Relaxed structures from a DFT study of 3C-SiC (F-43m) with B on 0.926% of the C sites (4.5×10²⁰ cm⁻³); periodic array of neutral dopants, at the undoped r2SCAN lattice

They can include metastable forms, forms that only their symmetry keeps from distorting, and reference structures, such as a clean host or a free molecule. Many lattices were held, and may come from another functional.

A doped cell (1 B, 107 C and 108 Si atoms), relaxed in r2SCAN on the undoped crystal's lattice:
216
Lattice="13.07 0 0 0 13.07 0 0 0 13.07" pbc="T T T"
Si 4.357 0 0
Si 8.713 0 0
Si 13.046 0.025 0.025
Si 2.179 2.179 0
Si 6.536 2.18 0
Si 10.882 2.188 0.002
Si 0 4.357 0
Si 4.358 4.357 0
Si 8.711 4.359 0.001
Si 2.179 6.535 0
Si 6.538 6.532 0.001
Si 10.89 6.534 0
Si 0 8.713 0
Si 4.366 8.704 0.002
Si 8.713 8.712 0
Si 2.203 10.867 0.025
Si 6.535 10.891 0
Si 10.891 10.891 0
C 1.089 1.111 1.111
C 5.449 1.091 1.091
C 9.799 1.092 1.092
C 3.27 3.271 1.091
C 7.624 3.269 1.09
C 11.978 3.271 1.092
C 1.089 5.446 1.09
C 5.448 5.446 1.09
C 9.801 5.446 1.09
C 3.27 7.62 1.092
C 7.624 7.622 1.09
C 11.979 7.621 1.091
C 1.089 9.781 1.111
C 5.45 9.8 1.092
C 9.799 9.801 1.091
C 3.289 11.981 1.111
C 7.624 11.981 1.09
C 11.959 11.981 1.111
Si 2.179 0 2.179
Si 6.536 0 2.18
Si 10.882 0.002 2.188
Si 4.357 2.178 2.178
Si 8.711 2.18 2.18
Si 13.068 2.188 2.188
Si 2.179 4.357 2.18
Si 6.535 4.356 2.179
Si 10.89 4.359 2.18
Si 0 6.534 2.18
Si 4.359 6.533 2.18
Si 8.714 6.535 2.179
Si 2.18 8.704 2.188
Si 6.537 8.712 2.18
Si 10.892 8.713 2.178
Si 0 10.891 2.179
Si 4.366 10.89 2.188
Si 8.713 10.892 2.18
C 3.27 1.091 3.271
C 7.624 1.09 3.269
C 11.978 1.092 3.271
C 1.09 3.275 3.275
C 5.447 3.268 3.268
C 9.802 3.268 3.268
C 3.269 5.446 3.269
C 7.624 5.446 3.268
C 11.98 5.446 3.269
C 1.089 7.617 3.275
C 5.447 7.623 3.268
C 9.802 7.623 3.268
C 3.27 9.8 3.271
C 7.624 9.801 3.269
C 11.979 9.801 3.271
C 1.089 11.981 3.269
C 5.453 11.981 3.275
C 9.795 11.98 3.275
Si 0 0 4.357
Si 4.358 0 4.357
Si 8.711 0.001 4.359
Si 2.179 2.18 4.357
Si 6.535 2.179 4.356
Si 10.89 2.18 4.359
Si -0.001 4.359 4.359
Si 4.357 4.356 4.356
Si 8.713 4.357 4.357
Si 2.179 6.532 4.359
Si 6.535 6.535 4.357
Si 10.891 6.535 4.356
Si 0 8.712 4.357
Si 4.359 8.712 4.359
Si 8.714 8.713 4.356
Si 2.179 10.891 4.357
Si 6.538 10.891 4.359
Si 10.89 10.892 4.357
C 1.089 1.09 5.446
C 5.448 1.09 5.446
C 9.801 1.09 5.446
C 3.269 3.269 5.446
C 7.624 3.268 5.446
C 11.98 3.269 5.446
C 1.089 5.446 5.446
C 5.446 5.446 5.446
C 9.802 5.446 5.446
C 3.269 7.622 5.446
C 7.624 7.624 5.446
C 11.98 7.622 5.446
C 1.089 9.801 5.446
C 5.448 9.801 5.446
C 9.801 9.801 5.446
C 3.269 11.981 5.446
C 7.624 11.981 5.446
C 11.98 11.981 5.446
Si 2.179 0 6.535
Si 6.538 0.001 6.532
Si 10.89 0 6.534
Si 0 2.18 6.534
Si 4.359 2.18 6.533
Si 8.714 2.179 6.535
Si 2.179 4.359 6.532
Si 6.535 4.357 6.535
Si 10.891 4.356 6.535
Si -0.001 6.532 6.532
Si 4.357 6.535 6.535
Si 8.713 6.535 6.535
Si 2.179 8.712 6.534
Si 6.535 8.713 6.535
Si 10.89 8.712 6.533
Si 0 10.891 6.535
Si 4.358 10.892 6.534
Si 8.711 10.891 6.532
C 3.27 1.092 7.62
C 7.624 1.09 7.622
C 11.979 1.091 7.621
C 1.089 3.275 7.617
C 5.447 3.268 7.623
C 9.802 3.268 7.623
C 3.269 5.446 7.622
C 7.624 5.446 7.624
C 11.98 5.446 7.622
C 1.09 7.617 7.617
C 5.447 7.623 7.623
C 9.802 7.623 7.623
C 3.27 9.801 7.621
C 7.624 9.801 7.622
C 11.978 9.8 7.62
C 1.089 11.981 7.623
C 5.453 11.98 7.617
C 9.795 11.981 7.617
Si 0 0 8.713
Si 4.366 0.002 8.704
Si 8.713 0 8.712
Si 2.18 2.188 8.704
Si 6.537 2.18 8.712
Si 10.892 2.178 8.713
Si 0 4.357 8.712
Si 4.359 4.359 8.712
Si 8.714 4.356 8.713
Si 2.179 6.534 8.712
Si 6.535 6.535 8.713
Si 10.89 6.533 8.712
Si 4.357 8.713 8.713
Si 8.711 8.712 8.712
Si 13.068 8.704 8.704
Si 2.179 10.891 8.713
Si 6.536 10.892 8.712
Si 10.882 10.89 8.704
C 1.089 1.111 9.781
C 5.45 1.092 9.8
C 9.799 1.091 9.801
C 3.27 3.271 9.8
C 7.624 3.269 9.801
C 11.979 3.271 9.801
C 1.089 5.446 9.801
C 5.448 5.446 9.801
C 9.801 5.446 9.801
C 3.27 7.621 9.801
C 7.624 7.622 9.801
C 11.978 7.62 9.8
C 1.089 9.781 9.781
C 5.449 9.801 9.801
C 9.799 9.8 9.8
C 3.289 11.981 9.781
C 7.624 11.981 9.801
C 11.959 11.981 9.781
Si 2.203 0.025 10.867
Si 6.535 0 10.891
Si 10.891 0 10.891
Si 0 2.179 10.891
Si 4.366 2.188 10.89
Si 8.713 2.18 10.892
Si 2.179 4.357 10.891
Si 6.538 4.359 10.891
Si 10.89 4.357 10.892
Si 0 6.535 10.891
Si 4.358 6.534 10.892
Si 8.711 6.532 10.891
Si 2.179 8.713 10.891
Si 6.536 8.712 10.892
Si 10.882 8.704 10.89
Si 4.357 10.891 10.891
Si 8.713 10.891 10.891
Si 13.046 10.867 10.867
C 3.289 1.111 11.981
C 7.624 1.09 11.981
C 11.959 1.111 11.981
C 1.089 3.269 11.981
C 5.453 3.275 11.981
C 9.795 3.275 11.98
C 3.269 5.446 11.981
C 7.624 5.446 11.981
C 11.98 5.446 11.981
C 1.089 7.623 11.981
C 5.453 7.617 11.98
C 9.795 7.617 11.981
C 3.289 9.781 11.981
C 7.624 9.801 11.981
C 11.959 9.781 11.981
B 1.089 11.981 11.981
C 5.447 11.981 11.981
C 9.801 11.981 11.981

A doped cell (1 B, 107 C and 108 Si atoms, net moment 0.6 μB), relaxed in r2SCAN on the undoped crystal's lattice:
216
Lattice="13.07 0 0 0 13.07 0 0 0 13.07" pbc="T T T"
Si 4.357 0.001 0.001
Si 8.714 0 0
Si 13.045 0.025 0.025
Si 2.179 2.178 0.001
Si 6.536 2.179 0
Si 10.882 2.188 0.002
Si 0 4.356 0
Si 4.358 4.358 0
Si 8.711 4.359 0.001
Si 2.179 6.535 0
Si 6.538 6.532 0.001
Si 10.891 6.534 0
Si -0.001 8.713 0.001
Si 4.366 8.704 0.002
Si 8.712 8.712 0
Si 2.203 10.867 0.025
Si 6.535 10.891 0
Si 10.892 10.891 0.001
C 1.089 1.11 1.11
C 5.449 1.091 1.091
C 9.799 1.091 1.091
C 3.269 3.271 1.091
C 7.624 3.269 1.09
C 11.979 3.271 1.091
C 1.089 5.446 1.09
C 5.447 5.446 1.09
C 9.801 5.446 1.09
C 3.27 7.621 1.091
C 7.624 7.623 1.09
C 11.979 7.621 1.091
C 1.089 9.781 1.11
C 5.449 9.8 1.091
C 9.799 9.801 1.091
C 3.289 11.981 1.11
C 7.624 11.981 1.09
C 11.96 11.981 1.11
Si 2.179 0.001 2.178
Si 6.536 0 2.179
Si 10.882 0.002 2.188
Si 4.357 2.178 2.178
Si 8.711 2.18 2.18
Si 13.068 2.188 2.188
Si 2.178 4.358 2.179
Si 6.535 4.357 2.179
Si 10.89 4.359 2.18
Si 0 6.534 2.179
Si 4.358 6.533 2.18
Si 8.713 6.535 2.179
Si 2.18 8.704 2.188
Si 6.537 8.712 2.18
Si 10.892 8.713 2.178
Si -0.001 10.891 2.178
Si 4.366 10.89 2.188
Si 8.712 10.892 2.179
C 3.269 1.091 3.271
C 7.624 1.09 3.269
C 11.979 1.091 3.271
C 1.09 3.275 3.275
C 5.447 3.268 3.268
C 9.802 3.268 3.268
C 3.269 5.446 3.269
C 7.624 5.446 3.268
C 11.98 5.446 3.269
C 1.089 7.617 3.275
C 5.447 7.623 3.268
C 9.802 7.623 3.268
C 3.27 9.8 3.271
C 7.624 9.801 3.269
C 11.979 9.801 3.271
C 1.089 11.981 3.268
C 5.453 11.981 3.275
C 9.795 11.98 3.275
Si 0 0 4.356
Si 4.358 0 4.358
Si 8.711 0.001 4.359
Si 2.178 2.179 4.358
Si 6.535 2.179 4.357
Si 10.89 2.18 4.359
Si -0.001 4.359 4.359
Si 4.357 4.357 4.357
Si 8.713 4.357 4.357
Si 2.179 6.532 4.359
Si 6.535 6.535 4.357
Si 10.891 6.535 4.357
Si 0 8.712 4.358
Si 4.358 8.712 4.359
Si 8.713 8.713 4.357
Si 2.179 10.891 4.356
Si 6.538 10.891 4.359
Si 10.891 10.892 4.358
C 1.089 1.09 5.446
C 5.447 1.09 5.446
C 9.801 1.09 5.446
C 3.269 3.269 5.446
C 7.624 3.268 5.446
C 11.98 3.269 5.446
C 1.089 5.446 5.446
C 5.447 5.446 5.446
C 9.802 5.446 5.446
C 3.269 7.623 5.446
C 7.624 7.623 5.446
C 11.98 7.623 5.446
C 1.089 9.802 5.446
C 5.447 9.801 5.446
C 9.801 9.801 5.446
C 3.268 11.981 5.446
C 7.624 11.981 5.446
C 11.98 11.981 5.446
Si 2.179 0 6.535
Si 6.538 0.001 6.532
Si 10.891 0 6.534
Si 0 2.179 6.534
Si 4.358 2.18 6.533
Si 8.713 2.179 6.535
Si 2.179 4.359 6.532
Si 6.535 4.357 6.535
Si 10.891 4.357 6.535
Si -0.001 6.532 6.532
Si 4.357 6.535 6.535
Si 8.713 6.535 6.535
Si 2.178 8.712 6.534
Si 6.535 8.713 6.535
Si 10.89 8.712 6.533
Si 0 10.891 6.535
Si 4.358 10.892 6.534
Si 8.711 10.891 6.532
C 3.27 1.091 7.621
C 7.624 1.09 7.623
C 11.979 1.091 7.621
C 1.089 3.275 7.617
C 5.447 3.268 7.623
C 9.802 3.268 7.623
C 3.269 5.446 7.623
C 7.624 5.446 7.623
C 11.98 5.446 7.623
C 1.09 7.617 7.617
C 5.447 7.623 7.623
C 9.802 7.623 7.623
C 3.269 9.801 7.621
C 7.624 9.801 7.623
C 11.979 9.8 7.621
C 1.089 11.981 7.624
C 5.453 11.98 7.617
C 9.795 11.981 7.617
Si -0.001 0.001 8.713
Si 4.366 0.002 8.704
Si 8.712 0 8.712
Si 2.18 2.188 8.704
Si 6.537 2.18 8.712
Si 10.892 2.178 8.713
Si 0 4.358 8.712
Si 4.358 4.359 8.712
Si 8.713 4.357 8.713
Si 2.178 6.534 8.712
Si 6.535 6.535 8.713
Si 10.89 6.533 8.712
Si 4.357 8.713 8.713
Si 8.711 8.712 8.712
Si 13.068 8.704 8.704
Si 2.179 10.891 8.713
Si 6.536 10.892 8.712
Si 10.882 10.89 8.704
C 1.089 1.11 9.781
C 5.449 1.091 9.8
C 9.799 1.091 9.801
C 3.27 3.271 9.8
C 7.624 3.269 9.801
C 11.979 3.271 9.801
C 1.089 5.446 9.802
C 5.447 5.446 9.801
C 9.801 5.446 9.801
C 3.269 7.621 9.801
C 7.624 7.623 9.801
C 11.979 7.621 9.8
C 1.089 9.781 9.781
C 5.449 9.801 9.801
C 9.799 9.8 9.8
C 3.289 11.981 9.781
C 7.624 11.981 9.802
C 11.96 11.981 9.781
Si 2.203 0.025 10.867
Si 6.535 0 10.891
Si 10.892 0.001 10.891
Si -0.001 2.178 10.891
Si 4.366 2.188 10.89
Si 8.712 2.179 10.892
Si 2.179 4.356 10.891
Si 6.538 4.359 10.891
Si 10.891 4.358 10.892
Si 0 6.535 10.891
Si 4.358 6.534 10.892
Si 8.711 6.532 10.891
Si 2.179 8.713 10.891
Si 6.536 8.712 10.892
Si 10.882 8.704 10.89
Si 4.357 10.891 10.891
Si 8.714 10.891 10.891
Si 13.045 10.867 10.867
C 3.289 1.11 11.981
C 7.624 1.09 11.981
C 11.96 1.11 11.981
C 1.089 3.268 11.981
C 5.453 3.275 11.981
C 9.795 3.275 11.98
C 3.268 5.446 11.981
C 7.624 5.446 11.981
C 11.98 5.446 11.981
C 1.089 7.624 11.981
C 5.453 7.617 11.98
C 9.795 7.617 11.981
C 3.289 9.781 11.981
C 7.624 9.802 11.981
C 11.96 9.781 11.981
B 1.089 11.981 11.981
C 5.446 11.981 11.981
C 9.803 11.981 11.981
